Relaxed structures: KClF6

In KClF6, every Cl atom was replaced by Br or I. Each began in the structure of KClF6, and the atoms and the lattice relaxed within its symmetry.

KClF6 (R-3), relaxed in r2SCAN+D4 (our DFT code):
{"group": "R-3", "cell": {"a": 7.354, "c": 7.069}, "sites": [["Cl", "3b", 0, 0, 0.5], ["F", "18f", 0.0647, 0.2214, 0.6496], ["K", "3a", 0, 0, 0]]}

KBrF6 (R-3), relaxed in r2SCAN (our DFT code):
{"group": "R-3", "cell": {"a": 7.48, "c": 7.285}, "sites": [["Br", "3b", 0, 0, 0.5], ["F", "18f", 0.0649, 0.2264, 0.6537], ["K", "3a", 0, 0, 0]]}

KBrF6 (R-3), relaxed in PBEsol (our DFT code):
{"group": "R-3", "cell": {"a": 7.635, "c": 7.36}, "sites": [["Br", "3b", 0, 0, 0.5], ["F", "18f", 0.0788, 0.2252, 0.6523], ["K", "3a", 0, 0, 0]]}

KBrF6 (R-3), relaxed in r2SCAN+D4 (our DFT code):
{"group": "R-3", "cell": {"a": 7.43, "c": 7.245}, "sites": [["Br", "3b", 0, 0, 0.5], ["F", "18f", 0.0638, 0.2274, 0.6546], ["K", "3a", 0, 0, 0]]}

KIF6 (R-3), relaxed in r2SCAN+D4 (our DFT code):
{"group": "R-3", "cell": {"a": 7.506, "c": 7.521}, "sites": [["F", "18f", 0.059, 0.2342, 0.6618], ["I", "3b", 0, 0, 0.5], ["K", "3a", 0, 0, 0]]}

KBrF6 (R-3), held on the lattice of KClF6, relaxed in r2SCAN (our DFT code):
{"group": "R-3", "cell": {"a": 7.401, "c": 7.103}, "sites": [["Br", "3b", 0, 0, 0.5], ["F", "18f", 0.062, 0.2277, 0.6574], ["K", "3a", 0, 0, 0]]}

KBrF6 (R-3), held on the lattice of KClF6, relaxed in PBEsol (our DFT code):
{"group": "R-3", "cell": {"a": 7.566, "c": 7.14}, "sites": [["Br", "3b", 0, 0, 0.5], ["F", "18f", 0.0711, 0.2256, 0.6567], ["K", "3a", 0, 0, 0]]}

KBrF6 (R-3), held on the lattice of KClF6, relaxed in r2SCAN+D4 (our DFT code):
{"group": "R-3", "cell": {"a": 7.355, "c": 7.067}, "sites": [["Br", "3b", 0, 0, 0.5], ["F", "18f", 0.0608, 0.2286, 0.6582], ["K", "3a", 0, 0, 0]]}

KBrF6 (R-3), held on the lattice of KClF6, relaxed in rMS-RPBEl (VASP) (doubtful: this method may have relaxed the cell to another structure than the given one):
{"group": "R-3", "cell": {"a": 8.171, "c": 7.501}, "sites": [["Br", "3b", 0, 0, 0.5], ["F", "18f", 0.0994, 0.216, 0.6499], ["K", "3a", 0, 0, 0]]}
